Relaxed structures from a DFT study of interstitial C in HfS2 (P-3m1)

They can include metastable forms and reference structures, such as a clean host or a free molecule. Learned potentials proposed many of the starting structures, and made any amorphous part.

A periodic cell (CHf18S36, charge +2), relaxed in r2SCAN+rVV10:
55
Lattice="10.8913 0 0 5.4457 9.4321 0 0 0 11.7602" pbc="T T T"
Hf 5.354 3.111 0.048
Hf 8.965 3.115 0.07
Hf 7.168 6.239 0.057
Hf 12.6 3.191 0.182
Hf 9.057 9.338 0.171
Hf 16.177 9.36 0.23
S 3.527 2.046 1.491
S 7.159 2.04 1.464
S 10.791 2.076 1.538
S 5.336 5.212 1.458
S 9.004 5.219 1.469
S 12.614 5.251 1.494
S 7.182 8.339 1.525
S 10.841 8.325 1.486
S 14.368 8.311 1.508
S 1.831 1.041 4.459
S 5.483 1.058 4.467
S 9.084 1.067 4.484
S 3.671 4.195 4.467
S 7.296 4.192 4.477
S 10.889 4.183 4.492
S 5.474 7.309 4.481
S 9.082 7.314 4.487
S 12.726 7.331 4.502
Hf 1.85 3.165 5.846
Hf 5.442 9.413 5.842
Hf 9.123 9.426 5.847
Hf 5.488 3.154 5.898
Hf 9.07 3.155 5.934
Hf 3.65 6.285 5.938
Hf 7.279 6.253 5.925
Hf 10.915 6.288 5.939
Hf 12.729 9.427 5.933
S 3.667 2.098 7.319
S 12.728 5.213 7.348
S 7.276 8.4 7.348
S 10.894 8.394 7.347
S 14.557 8.388 7.347
S 7.274 2.098 7.361
S 10.935 2.073 7.353
S 5.469 5.227 7.361
S 9.088 5.234 7.37
S 1.812 1.027 9.189
S 12.614 7.302 10.328
S 5.297 0.997 10.38
S 9.057 1.002 10.404
S 3.494 4.111 10.38
S 10.833 4.11 10.386
S 7.167 4.155 10.376
S 8.975 7.344 10.378
S 5.373 7.367 10.401
C 1.626 0.979 10.72
Hf 10.789 6.236 11.728
Hf 14.44 6.246 11.733
Hf 12.622 9.406 11.739

A periodic cell (CHf18S36, charge +4), relaxed in r2SCAN+rVV10:
55
Lattice="10.8913 0 0 5.4457 9.4321 0 0 0 11.7602" pbc="T T T"
Hf 5.444 3.168 0.106
Hf 7.273 6.334 0.077
Hf 10.879 6.308 0.051
Hf 9.053 9.426 0.069
S 12.754 5.23 1.412
S 7.194 8.435 1.442
S 3.532 2.14 1.453
S 7.178 2.147 1.484
S 9.062 5.239 1.476
S 5.381 5.311 1.462
S 10.903 8.412 1.472
S 10.632 1.849 1.79
S 14.584 8.726 1.767
C 9.626 0.719 2.61
S 9.149 0.992 4.23
S 1.854 0.996 4.438
S 5.532 0.989 4.396
S 3.705 4.144 4.431
S 7.354 4.142 4.404
S 10.981 4.134 4.41
S 5.523 7.317 4.439
S 9.144 7.29 4.394
S 12.784 7.271 4.402
Hf 5.525 3.091 5.849
Hf 7.326 6.225 5.799
Hf 10.971 6.235 5.801
Hf 9.154 9.396 5.797
Hf 1.909 3.1 5.894
Hf 9.179 3.247 5.907
Hf 3.709 6.223 5.881
Hf 12.65 9.277 5.904
Hf 5.645 9.309 5.984
S 7.416 1.993 7.187
S 3.725 2.032 7.29
S 10.921 2.036 7.268
S 5.536 5.181 7.289
S 9.155 5.232 7.307
S 12.766 5.206 7.298
S 7.389 8.31 7.328
S 10.927 8.313 7.307
S 14.582 8.386 7.256
S 3.656 4.217 10.234
S 1.808 1.103 10.332
S 5.39 1.113 10.35
S 5.405 7.336 10.335
S 9.043 1.078 10.382
S 10.852 4.129 10.437
S 7.197 4.219 10.353
S 9.077 7.349 10.372
S 12.747 7.412 10.427
Hf 1.96 3.243 11.64
Hf 5.482 9.43 11.595
Hf 7.125 0.1 11.723
Hf 8.932 3.223 11.741
Hf 3.639 6.175 11.674

A periodic cell (CHf18S36), relaxed in r2SCAN+rVV10:
55
Lattice="10.8913 0 0 5.4457 9.4321 0 0 0 11.7602" pbc="T T T"
Hf 3.646 6.278 0.004
Hf 9.169 3.07 0.175
C 11.085 2.008 0.947
S 7.193 2.038 1.447
S 3.63 2.09 1.366
S 5.467 5.228 1.408
S 12.713 5.168 1.379
S 9.106 5.308 1.432
S 7.252 8.383 1.369
S 10.905 8.372 1.405
S 14.585 8.408 1.387
S 10.323 2.413 2.323
S 5.449 1.052 4.45
S 9.058 1.049 4.495
S 1.795 1.067 4.464
S 3.619 4.193 4.457
S 7.284 4.18 4.462
S 10.889 4.211 4.505
S 9.079 7.34 4.453
S 12.694 7.347 4.465
S 5.441 7.352 4.455
Hf 3.622 0.013 5.862
Hf 1.828 3.15 5.932
Hf 5.444 3.154 5.878
Hf 7.254 6.288 5.873
Hf 10.883 6.317 5.919
Hf 14.52 6.293 5.881
Hf 5.451 9.424 5.923
Hf 12.674 9.427 5.917
Hf 9.062 3.152 5.965
S 3.642 2.095 7.32
S 7.24 2.094 7.341
S 10.893 2.096 7.349
S 5.443 5.243 7.311
S 9.065 5.262 7.34
S 12.706 5.255 7.333
S 7.27 8.381 7.313
S 10.869 8.401 7.337
S 14.511 8.386 7.327
S 1.878 1.008 10.192
S 5.463 1.029 10.286
S 9.053 1.069 10.317
S 3.667 4.197 10.277
S 10.856 4.196 10.306
S 5.458 7.313 10.279
S 9.095 7.325 10.289
S 12.74 7.325 10.31
S 7.335 4.147 10.353
Hf 0.064 0.031 11.63
Hf 1.823 3.09 11.616
Hf 5.484 3.127 11.712
Hf 7.285 6.255 11.714
Hf 10.909 6.267 11.715
Hf 9.109 9.416 11.743
Hf 12.733 9.423 11.733

A periodic cell (CHf18S36, atomic moments summing to 1.3 μB), relaxed in r2SCAN+rVV10:
55
Lattice="10.8913 0 0 5.4457 9.4321 0 0 0 11.7602" pbc="T T T"
Hf 9.144 3.114 0.029
C 11.096 2.011 0.869
S 3.604 2.095 1.342
S 7.227 2.073 1.409
S 5.466 5.227 1.403
S 12.722 5.162 1.351
S 9.092 5.276 1.409
S 7.255 8.402 1.365
S 10.908 8.373 1.403
S 14.589 8.406 1.372
S 10.33 2.388 2.263
S 5.448 1.047 4.475
S 1.794 1.059 4.485
S 3.614 4.193 4.471
S 7.284 4.178 4.481
S 9.079 7.337 4.474
S 12.695 7.345 4.489
S 5.434 7.353 4.471
S 9.047 1.041 4.576
S 10.882 4.218 4.564
Hf 3.619 0.011 5.89
Hf 1.819 3.151 5.944
Hf 5.438 3.155 5.891
Hf 7.249 6.291 5.885
Hf 14.521 6.29 5.901
Hf 9.055 3.156 6.005
Hf 10.886 6.321 5.951
Hf 5.443 9.424 5.952
Hf 12.67 9.417 5.956
S 3.643 2.094 7.337
S 5.444 5.24 7.324
S 7.273 8.372 7.337
S 7.221 2.097 7.372
S 10.898 2.093 7.38
S 9.055 5.275 7.368
S 12.716 5.253 7.358
S 10.857 8.401 7.376
S 14.513 8.368 7.362
S 1.895 0.989 10.169
S 3.699 4.217 10.243
S 5.476 1.035 10.287
S 9.065 1.062 10.288
S 7.317 4.164 10.317
S 10.863 4.207 10.258
S 5.471 7.287 10.254
S 9.098 7.317 10.29
S 12.731 7.33 10.309
Hf 1.845 3.099 11.553
Hf 5.504 9.428 11.605
Hf 5.475 3.137 11.703
Hf 3.652 6.276 11.742
Hf 7.277 6.269 11.713
Hf 10.914 6.272 11.726
Hf 9.112 9.414 11.714
Hf 12.732 9.424 11.741

A periodic cell (CHf18S36, charge -2), relaxed in r2SCAN+rVV10:
55
Lattice="10.8913 0 0 5.4457 9.4321 0 0 0 11.7602" pbc="T T T"
Hf 7.368 0.053 0.036
Hf 11.011 0.221 0.176
Hf 9.335 3.12 0.179
C 11.322 2.332 0.89
S 3.692 2.171 1.296
S 12.813 5.243 1.29
S 7.204 2.126 1.424
S 5.518 5.27 1.367
S 9.187 5.308 1.448
S 14.529 8.303 1.417
S 10.949 8.408 1.399
S 7.383 8.432 1.454
S 10.274 1.72 2.07
S 1.724 1.01 4.489
S 5.386 1.006 4.493
S 7.211 4.147 4.476
S 10.8 4.144 4.49
S 3.555 4.158 4.464
S 5.372 7.332 4.471
S 9.009 7.306 4.463
S 12.628 7.322 4.486
S 8.961 0.998 4.596
Hf 5.38 3.118 5.897
Hf 12.633 3.11 5.907
Hf 10.818 6.245 5.894
Hf 7.189 6.255 5.883
Hf 14.456 6.257 5.888
Hf 8.996 9.4 5.901
Hf 8.995 3.108 5.971
Hf 12.61 9.379 5.984
Hf 16.263 9.394 5.962
S 3.563 2.067 7.322
S 5.378 5.218 7.315
S 8.996 5.23 7.338
S 12.641 5.21 7.32
S 7.199 8.334 7.338
S 7.159 2.076 7.376
S 10.833 2.069 7.37
S 10.783 8.331 7.356
S 14.452 8.32 7.37
S 1.921 0.971 10.193
S 3.813 4.282 10.171
S 10.883 4.308 10.193
S 5.547 1.051 10.273
S 9.155 7.375 10.303
S 12.774 7.405 10.271
S 9.162 1.087 10.395
S 7.447 4.219 10.361
S 5.569 7.469 10.354
Hf 1.817 3.138 11.452
Hf 5.529 3.188 11.648
Hf 3.72 6.323 11.646
Hf 3.704 0.068 11.725
Hf 7.332 6.325 11.708
Hf 10.994 6.309 11.718

A periodic cell (CHf18S36, charge -1, atomic moments summing to 0.6 μB), relaxed in r2SCAN+rVV10:
55
Lattice="10.8913 0 0 5.4457 9.4321 0 0 0 11.7602" pbc="T T T"
Hf 7.355 0.046 0.021
Hf 0.138 0.152 0.152
Hf 9.285 3.164 0.161
C 11.282 2.31 0.879
S 3.663 2.18 1.294
S 12.799 5.208 1.296
S 7.212 2.13 1.424
S 5.51 5.266 1.377
S 14.537 8.313 1.423
S 10.957 8.41 1.401
S 9.193 5.313 1.46
S 7.389 8.432 1.46
S 10.282 1.729 2.075
S 1.728 1.012 4.486
S 5.388 1.005 4.486
S 7.211 4.147 4.473
S 10.807 4.148 4.487
S 3.557 4.161 4.459
S 5.376 7.331 4.467
S 9.011 7.31 4.458
S 12.63 7.323 4.482
S 8.962 0.997 4.586
Hf 5.378 3.117 5.89
Hf 12.64 3.113 5.909
Hf 7.192 6.258 5.879
Hf 10.819 6.252 5.893
Hf 14.458 6.26 5.883
Hf 9.003 9.4 5.897
Hf 8.999 3.115 5.966
Hf 12.607 9.381 5.983
Hf 16.267 9.391 5.961
S 3.566 2.065 7.324
S 5.382 5.216 7.311
S 9 5.231 7.338
S 12.642 5.215 7.319
S 7.204 8.337 7.338
S 7.165 2.078 7.371
S 10.835 2.07 7.366
S 10.787 8.332 7.359
S 14.453 8.326 7.369
S 1.906 0.967 10.203
S 3.795 4.276 10.173
S 10.872 4.298 10.201
S 5.55 1.058 10.278
S 9.15 7.372 10.311
S 12.78 7.405 10.278
S 9.189 1.104 10.414
S 7.431 4.226 10.362
S 5.567 7.449 10.362
Hf 1.856 3.163 11.444
Hf 3.716 0.062 11.722
Hf 5.531 3.187 11.656
Hf 3.715 6.327 11.664
Hf 7.334 6.319 11.737
Hf 10.991 6.316 11.712

A periodic cell (CHf18S36, charge +1, atomic moments summing to 0.6 μB), relaxed in r2SCAN+rVV10:
55
Lattice="10.8913 0 0 5.4457 9.4321 0 0 0 11.7602" pbc="T T T"
Hf 3.633 6.28 0.03
Hf 9.081 3.126 0.069
C 11.045 2.016 0.996
S 3.595 2.083 1.376
S 7.211 2.055 1.44
S 5.458 5.23 1.425
S 12.709 5.165 1.388
S 9.093 5.285 1.439
S 7.241 8.412 1.38
S 10.902 8.374 1.414
S 14.584 8.414 1.389
S 10.308 2.431 2.346
S 5.456 1.052 4.436
S 9.084 7.338 4.44
S 9.083 1.048 4.484
S 1.8 1.066 4.46
S 3.629 4.19 4.459
S 7.291 4.178 4.457
S 10.904 4.201 4.497
S 5.453 7.348 4.454
S 12.705 7.343 4.454
Hf 3.631 0.01 5.848
Hf 1.842 3.143 5.939
Hf 5.454 3.15 5.874
Hf 3.639 6.291 5.877
Hf 7.265 6.285 5.867
Hf 10.889 6.324 5.906
Hf 5.468 9.416 5.931
Hf 12.675 9.423 5.9
Hf 9.065 3.154 5.967
S 3.656 2.085 7.319
S 7.252 2.084 7.336
S 10.898 2.095 7.35
S 5.454 5.239 7.307
S 9.081 5.262 7.337
S 12.707 5.255 7.325
S 7.288 8.377 7.314
S 10.88 8.401 7.327
S 14.514 8.392 7.319
S 1.869 1.012 10.211
S 5.469 1.042 10.299
S 9.069 1.079 10.324
S 3.668 4.208 10.274
S 7.298 4.167 10.348
S 10.857 4.175 10.322
S 5.452 7.292 10.278
S 9.089 7.31 10.301
S 12.735 7.32 10.316
Hf 1.873 3.118 11.601
Hf 5.493 9.397 11.604
Hf 5.459 3.127 11.745
Hf 10.912 6.281 11.73
Hf 9.109 9.407 11.721
Hf 12.715 9.408 11.739
Hf 7.276 6.275 11.754

A periodic cell (CHf18S36, charge +3, atomic moments summing to 0.6 μB), relaxed in r2SCAN+rVV10:
55
Lattice="10.8913 0 0 5.4457 9.4321 0 0 0 11.7602" pbc="T T T"
Hf 1.889 3.271 0.011
Hf 3.553 0.033 0.059
Hf 5.395 3.203 0.116
Hf 10.809 6.346 0.082
Hf 14.478 6.275 0.105
Hf 7.213 6.362 0.082
S 7.123 8.482 1.418
S 3.523 2.147 1.496
S 7.157 2.148 1.466
S 5.384 5.316 1.528
S 9.001 5.265 1.474
S 12.659 5.272 1.511
S 10.834 8.462 1.459
S 14.461 8.767 1.637
S 10.536 1.902 1.674
C 9.638 0.692 2.576
S 9.276 0.903 4.261
S 1.925 0.967 4.429
S 5.573 0.964 4.39
S 3.754 4.112 4.43
S 7.392 4.118 4.391
S 11.043 4.097 4.394
S 12.847 7.235 4.395
S 5.576 7.27 4.43
S 9.202 7.255 4.388
Hf 5.576 3.064 5.842
Hf 9.222 3.177 5.847
Hf 7.385 6.202 5.804
Hf 11.024 6.201 5.798
Hf 9.204 9.356 5.801
Hf 1.961 3.062 5.887
Hf 3.769 6.192 5.881
Hf 5.676 9.295 5.949
Hf 12.733 9.273 5.856
S 7.461 1.969 7.178
S 14.631 8.349 7.249
S 3.778 1.999 7.283
S 10.972 2.009 7.253
S 5.594 5.15 7.287
S 9.213 5.166 7.274
S 12.818 5.171 7.292
S 7.438 8.275 7.311
S 11.009 8.287 7.279
S 8.977 1.122 10.297
S 1.761 1.177 10.347
S 5.316 1.167 10.344
S 3.571 4.301 10.379
S 7.129 4.264 10.359
S 5.322 7.335 10.371
S 9.029 7.375 10.377
S 10.837 4.171 10.464
S 12.712 7.398 10.461
Hf 10.857 0.051 11.562
Hf 7.094 0.125 11.68
Hf 8.9 3.229 11.721

A periodic cell (CHf18S36, charge +2), relaxed in r2SCAN+rVV10:
55
Lattice="10.8913 0 0 5.4457 9.4321 0 0 0 11.7602" pbc="T T T"
Hf 9.299 3.125 0.013
Hf 9.131 9.342 0.146
Hf 13.055 9.314 0.129
S 3.955 2.125 1.247
S 7.334 2.102 1.23
S 5.653 5.067 1.256
S 11.09 2.054 1.416
S 9.266 5.215 1.443
S 12.915 5.201 1.418
S 11.092 8.401 1.403
S 7.396 8.344 1.485
S 14.781 8.312 1.47
S 10.732 4.283 4.438
S 1.589 1.139 4.476
S 5.299 1.151 4.53
S 7.056 4.204 4.544
S 3.406 4.284 4.484
S 5.237 7.414 4.497
S 8.893 7.394 4.463
S 12.516 7.4 4.497
S 8.791 1.161 4.581
Hf 3.399 0.065 5.848
Hf 9.037 3.328 5.825
Hf 10.682 0.075 5.929
Hf 5.147 3.276 5.877
Hf 7.066 6.372 5.902
Hf 10.701 6.385 5.946
Hf 12.477 9.407 5.929
Hf 12.524 3.212 5.96
Hf 14.336 6.378 5.979
S 3.404 2.15 7.34
S 8.891 5.307 7.334
S 10.643 8.443 7.345
S 7.071 8.466 7.334
S 10.66 2.195 7.356
S 5.26 5.313 7.356
S 12.507 5.317 7.364
S 14.315 8.467 7.385
S 6.844 2.1 7.671
C 6.097 2.121 9.219
S 5.689 0.678 10.008
S 3.706 4.202 10.179
S 7.651 4.281 10.214
S 2.035 0.986 10.318
S 9.259 0.994 10.328
S 11.087 4.173 10.318
S 5.644 7.302 10.304
S 12.918 7.32 10.35
S 9.28 7.366 10.352
Hf 5.671 3.062 11.243
Hf 3.852 6.183 11.716
Hf 7.44 6.213 11.744
Hf 11.086 6.254 11.748
Hf 5.645 9.399 11.693
Hf 2.012 3.102 11.751

A periodic cell (CHf18S36, charge +2), relaxed in r2SCAN+rVV10:
55
Lattice="10.8913 0 0 5.4457 9.4321 0 0 0 11.7602" pbc="T T T"
Hf 3.652 6.192 0.049
Hf 10.906 6.164 0.004
Hf 5.472 3.002 0.058
Hf 7.279 6.182 0.056
C 10.872 1.687 1.089
S 3.594 1.972 1.406
S 7.32 1.959 1.418
S 9.088 5.071 1.425
S 12.718 5.065 1.416
S 7.207 8.325 1.36
S 10.901 8.268 1.416
S 14.595 8.337 1.359
S 5.457 5.12 1.46
S 10.921 2.204 2.538
S 1.773 1.211 4.433
S 5.444 1.175 4.42
S 9.101 1.208 4.447
S 3.607 4.31 4.446
S 5.441 7.48 4.444
S 9.083 7.461 4.433
S 12.692 7.463 4.433
S 7.275 4.309 4.455
S 10.89 4.356 4.511
Hf 3.65 0.116 5.845
Hf 7.235 0.114 5.857
Hf 10.88 0.103 5.942
Hf 5.434 3.278 5.864
Hf 7.253 6.416 5.858
Hf 10.885 6.441 5.91
Hf 14.516 6.414 5.852
Hf 9.056 3.301 5.96
Hf 12.714 3.309 5.956
S 3.631 2.197 7.303
S 7.244 2.2 7.307
S 10.892 2.218 7.341
S 5.439 5.367 7.292
S 9.066 5.398 7.342
S 12.709 5.398 7.341
S 7.282 8.519 7.299
S 10.883 8.543 7.312
S 14.494 8.512 7.304
S 1.857 0.957 10.248
S 9.05 0.952 10.238
S 5.453 0.954 10.319
S 10.901 4.028 10.348
S 3.695 4.091 10.295
S 7.239 4.074 10.309
S 5.452 7.094 10.256
S 9.082 7.187 10.331
S 12.721 7.187 10.329
Hf 5.449 9.236 11.483
Hf 8.989 3.049 11.646
Hf 1.956 3.076 11.611
Hf 9.09 9.29 11.722
Hf 12.693 9.286 11.709

A periodic cell (CHf18S36, charge +1, atomic moments summing to 0.6 μB), relaxed in r2SCAN+rVV10:
55
Lattice="10.8913 0 0 5.4457 9.4321 0 0 0 11.7602" pbc="T T T"
Hf 3.715 0.028 -0.001
Hf 1.91 3.173 0.008
Hf 5.547 3.169 0.018
Hf 9.173 3.164 0.021
Hf 7.36 6.303 0.016
S 14.669 8.421 1.338
S 3.717 2.115 1.44
S 7.361 2.086 1.429
S 10.998 2.101 1.424
S 5.526 5.273 1.435
S 9.188 5.263 1.439
S 12.816 5.274 1.414
S 7.354 8.414 1.428
S 11.023 8.394 1.418
S 12.838 7.782 3.572
S 5.299 1.01 4.423
S 9.01 1.047 4.447
S 7.166 4.165 4.448
S 1.722 1.007 4.467
S 3.508 4.219 4.479
S 5.291 7.278 4.474
S 9.068 7.271 4.542
S 10.786 4.226 4.559
C 12.236 7.161 4.878
Hf 5.353 3.061 5.845
Hf 12.576 9.375 5.802
Hf 8.968 3.09 5.905
Hf 12.59 3.09 5.886
Hf 7.186 6.26 5.854
Hf 8.963 9.386 5.943
Hf 16.234 9.4 5.89
Hf 3.627 6.169 6.036
Hf 10.738 6.216 6.213
S 7.127 2.02 7.284
S 10.79 2.05 7.338
S 3.537 2.075 7.319
S 7.142 8.342 7.328
S 14.366 8.354 7.274
S 5.369 5.183 7.354
S 8.846 5.153 7.417
S 12.652 5.179 7.418
S 10.792 8.427 7.408
S 1.946 1.082 10.304
S 5.532 1.078 10.325
S 9.185 1.092 10.284
S 3.735 4.193 10.316
S 7.357 4.205 10.347
S 10.979 4.196 10.317
S 5.57 7.345 10.29
S 12.801 7.35 10.29
S 9.171 7.357 10.333
Hf 0.121 0.033 11.693
Hf 7.379 0.034 11.68
Hf 3.746 6.301 11.698
Hf 10.991 6.285 11.72

A periodic cell (CHf18S36), relaxed in r2SCAN+rVV10:
55
Lattice="10.8913 0 0 5.4457 9.4321 0 0 0 11.7602" pbc="T T T"
Hf 7.313 6.246 0.002
Hf 3.637 6.292 0.034
Hf 10.849 6.367 0.016
Hf 5.386 9.186 0.047
Hf 3.396 0.141 0.23
C 1.461 1.274 0.319
S 11.022 2.009 1.319
S 7.391 2.11 1.389
S 9.121 5.114 1.384
S 5.47 5.222 1.421
S 3.836 2.261 1.545
S 12.709 5.301 1.48
S 10.847 8.416 1.479
S 14.453 8.351 1.49
S 7.209 8.123 1.56
S 1.826 1.041 4.45
S 9.082 1.046 4.443
S 10.898 4.186 4.446
S 5.455 1.048 4.459
S 3.638 4.192 4.463
S 7.263 4.19 4.453
S 5.449 7.329 4.463
S 9.081 7.33 4.464
S 12.714 7.331 4.46
Hf 1.821 3.14 5.882
Hf 5.452 3.142 5.891
Hf 9.076 3.142 5.88
Hf 3.634 6.285 5.896
Hf 7.265 6.282 5.894
Hf 10.9 6.283 5.889
Hf 5.448 9.43 5.881
Hf 9.087 9.428 5.891
Hf 12.714 9.427 5.887
S 3.633 2.092 7.327
S 7.269 2.089 7.32
S 10.891 2.095 7.31
S 5.451 5.234 7.324
S 9.085 5.233 7.32
S 12.711 5.23 7.321
S 7.264 8.385 7.324
S 10.901 8.378 7.321
S 14.53 8.383 7.321
S 7.306 4.159 10.245
S 9.095 0.934 10.324
S 1.66 1.154 10.251
S 3.739 4.24 10.284
S 10.981 4.249 10.319
S 5.462 7.236 10.299
S 12.702 7.333 10.35
S 5.334 1.013 10.402
S 9.045 7.452 10.41
Hf 9.089 3.129 11.568
Hf 1.983 3.337 11.74
Hf 7.186 0.013 11.759
Hf 5.499 3.13 11.751

A periodic cell (CHf18S36), relaxed in r2SCAN+rVV10:
55
Lattice="10.8913 0 0 5.4457 9.4321 0 0 0 11.7602" pbc="T T T"
Hf 1.93 3.06 0.002
Hf 11.043 6.304 0.023
Hf 5.535 3.058 0.053
Hf 9.229 3.189 0.099
Hf 3.735 6.232 0.133
Hf 7.366 6.262 0.069
Hf 9.196 9.372 0.123
Hf 5.538 9.336 0.337
S 7.397 2.012 1.409
S 11.098 8.336 1.432
S 3.728 2.066 1.516
S 5.569 5.168 1.495
S 9.209 5.196 1.488
S 12.78 5.168 1.473
S 10.966 2.104 1.551
S 7.465 8.253 1.606
S 14.539 8.259 1.587
S 5.397 1.038 4.411
S 9.062 1.041 4.427
S 3.573 4.22 4.432
S 7.235 4.215 4.421
S 10.875 4.206 4.445
S 1.791 1.048 4.459
S 5.421 7.333 4.474
S 9.058 7.329 4.476
S 12.676 7.314 4.455
Hf 5.392 3.159 5.808
Hf 9.055 3.152 5.831
Hf 12.669 9.429 5.822
Hf 3.608 0.001 5.893
Hf 10.869 0.001 5.885
Hf 12.681 3.147 5.891
Hf 7.236 6.286 5.905
Hf 10.866 6.291 5.911
Hf 14.491 6.292 5.904
S 7.187 2.113 7.21
S 3.613 2.108 7.303
S 10.852 2.104 7.304
S 5.413 5.221 7.311
S 9.049 5.214 7.322
S 12.683 5.233 7.335
S 7.235 8.388 7.328
S 10.881 8.398 7.317
S 14.477 8.408 7.314
S 8.528 1.394 9.727
S 12.86 7.254 10.325
S 5.435 1.016 10.374
S 10.985 4.117 10.358
S 3.731 4.154 10.393
S 7.354 4.173 10.373
S 9.171 7.292 10.391
S 1.912 0.936 10.482
S 5.534 7.363 10.46
C 9.556 0.799 10.837
Hf 7.5 0.001 11.622

A periodic cell (CHf36S72, charge +2), relaxed in r2SCAN+rVV10:
109
Lattice="10.8913 -6.2881 -5.8801 0 12.5762 -5.8801 10.8913 6.2881 5.8801" pbc="T T T"
Hf 10.765 6.239 -11.556
S 7.252 4.204 -7.351
S 10.89 -2.143 -7.276
S 9.041 1.044 -7.342
S 12.666 1.037 -7.332
S 10.855 4.189 -7.326
S 14.491 4.185 -7.321
S 5.409 7.333 -7.344
S 9.041 7.331 -7.327
S 12.671 7.332 -7.319
S 16.303 7.328 -7.326
S 3.577 10.529 -7.281
S 7.219 10.476 -7.336
S 10.855 10.481 -7.323
S 14.483 10.479 -7.326
S 18.124 10.481 -7.329
Hf 10.825 0.026 -5.917
Hf 9.05 3.147 -5.887
Hf 12.669 3.144 -5.901
Hf 16.291 3.143 -5.877
Hf 7.235 6.29 -5.888
Hf 10.86 6.287 -5.888
Hf 14.482 6.286 -5.886
Hf 18.108 6.291 -5.882
Hf 5.421 9.388 -5.923
Hf 9.044 9.425 -5.902
Hf 12.669 9.424 -5.887
Hf 16.296 9.426 -5.903
Hf 10.854 12.563 -5.881
Hf 14.486 12.562 -5.885
Hf 12.649 -3.037 -5.716
Hf 3.687 12.501 -5.721
S 9.034 -1.034 -4.455
S 7.214 2.099 -4.482
S 10.856 2.085 -4.459
S 14.48 2.079 -4.459
S 5.409 5.226 -4.483
S 9.037 5.235 -4.456
S 12.67 5.229 -4.459
S 16.302 5.235 -4.452
S 3.606 8.371 -4.461
S 7.217 8.386 -4.462
S 10.848 8.384 -4.459
S 14.49 8.384 -4.46
S 18.117 8.386 -4.459
S 9.026 11.527 -4.463
S 12.669 11.528 -4.455
S 16.303 11.524 -4.46
S 10.841 -4.181 -4.376
S 12.664 -1.002 -4.406
S 1.787 11.514 -4.388
S 5.451 11.495 -4.408
S 19.87 11.492 -4.386
S 9.039 1.046 -1.458
S 12.668 1.03 -1.455
S 16.304 1.042 -1.455
S 10.853 4.168 -1.471
S 14.485 4.167 -1.476
S 5.41 7.33 -1.453
S 9.021 7.342 -1.466
S 12.668 7.332 -1.505
S 16.324 7.338 -1.49
S 7.213 10.48 -1.45
S 10.835 10.486 -1.472
S 14.501 10.493 -1.49
S 9.04 13.624 -1.453
S 5.344 1.016 -1.406
S 19.996 1.021 -1.377
S 3.533 4.145 -1.401
S 7.204 4.178 -1.444
S 18.133 4.174 -1.442
S 12.665 13.643 -1.443
S 10.864 16.838 -1.379
C 1.675 1.01 -1.087
Hf 10.84 6.274 -0.1
Hf 14.506 6.279 -0.111
Hf 12.677 9.449 -0.109
Hf 16.343 9.453 -0.078
Hf 7.259 0.003 -0.046
Hf 18.082 0.002 -0.029
Hf 5.406 3.139 -0.002
Hf 9.034 3.142 -0.012
Hf 12.67 3.097 -0.049
Hf 16.3 3.14 -0.015
Hf 19.914 3.144 0.024
Hf 3.615 6.309 -0.041
Hf 7.223 6.278 -0.008
Hf 18.117 6.283 -0.019
Hf 9.004 9.449 -0.04
Hf 10.855 12.573 -0.012
Hf 14.483 12.574 -0.02
Hf 9.03 15.687 -0.029
Hf 12.663 15.705 0.017
S 14.506 8.391 1.348
S 7.224 2.085 1.414
S 10.859 2.1 1.411
S 14.477 2.098 1.411
S 18.098 2.088 1.429
S 5.402 5.238 1.418
S 9.06 5.247 1.399
S 12.675 5.247 1.376
S 16.279 5.252 1.39
S 7.233 8.38 1.417
S 10.873 8.375 1.382
S 9.041 11.516 1.415
S 12.673 11.499 1.392
S 10.844 14.659 1.428
S 3.578 2.081 1.455
S 12.712 7.342 3.275
